Hexagonal Y2CoBiAs from first principles

The starting structure is that of Ho2NiAs2 (P63/mmc), with Ni replaced by Co, Ho replaced by Y, and the As on one of its sites replaced by Bi.

VASP relaxed the atoms and the lattice in PBE, with PBE PAW potentials (Co, As, Y_sv, Bi), a 520 eV cutoff, Gaussian smearing of 0.1 eV and 7×7×2 k-points along the computed cell's own vectors. The spins are collinear and spin–orbit coupling is left out, so no moment has an orbital part. An atom's moment is the part within a sphere round it, so the atoms' moments needn't add up to the cell's. In a test, such moments on V to Ni lay typically 0.2 to 0.4 μB from measured ordered moments. In a test, a search of spin orders like the one below ended with antiparallel spins for three in four known antiferromagnets, and with parallel ones for seven in eight ferromagnets.

Computing times, on virtual CPUs of a shared server
Method | k-points | Work | Runs | Total CPU time
PBE (VASP) | 7×7×2 | 1 cell of 10 atoms, relaxed | 7 | 6.5 h
A total includes any relaxation, mostly from another method's geometry, and further runs for band edges, spin states, other properties or references, whose cells and meshes can differ.

A machine-learned potential finds that the relaxed structure, once disturbed, distorts and gains about 79 meV per atom or more. The PBE formation energy is against the pure elements, each relaxed by the same method, and has no fitted corrections. In a test on known compounds, such values lay typically 0.05 eV per atom from measured enthalpies, and over 0.18 in one case of ten. It doesn't show whether the crystal is stable against other compounds.

Net spin moment of the 10-atom cell: PBE gives 1.90 μB
Formation energy: PBE gives −0.752 eV/atom
Volume: PBE gives 23.17 Å³ per atom

In PBE the state given has parallel spins, and no gap or one of under 0.1 eV. Its spins started with sizes of 2.5 μB on Co. The crystal was first relaxed from a start with parallel spins, and two other patterns of signs were then tried at that geometry. The first state is the one given. The nearest other had antiparallel spins that cancel, and lay within 1 meV per atom of Co of it, above or below. So small a difference leaves the true order open. The relaxation kept the symmetry of the atoms and their starting spins. Any distortions of under 0.02 Å were then averaged out.

The crystal is hexagonal, P63/mmc (No. 194), with a = 4.447 Å, c = 13.529 Å. These and the sites are of the conventional cell, and the computed one has 10 atoms.

Element | Site | Position | Spin moment in PBE (μB)
Co | 2b | 0, 0, 1/4 | 0.97
As | 2a | 0, 0, 0 | 0.05
Y | 4f | 2/3, 1/3, 0.1093 | −0.04
Bi | 2c | 1/3, 2/3, 1/4 | 0.03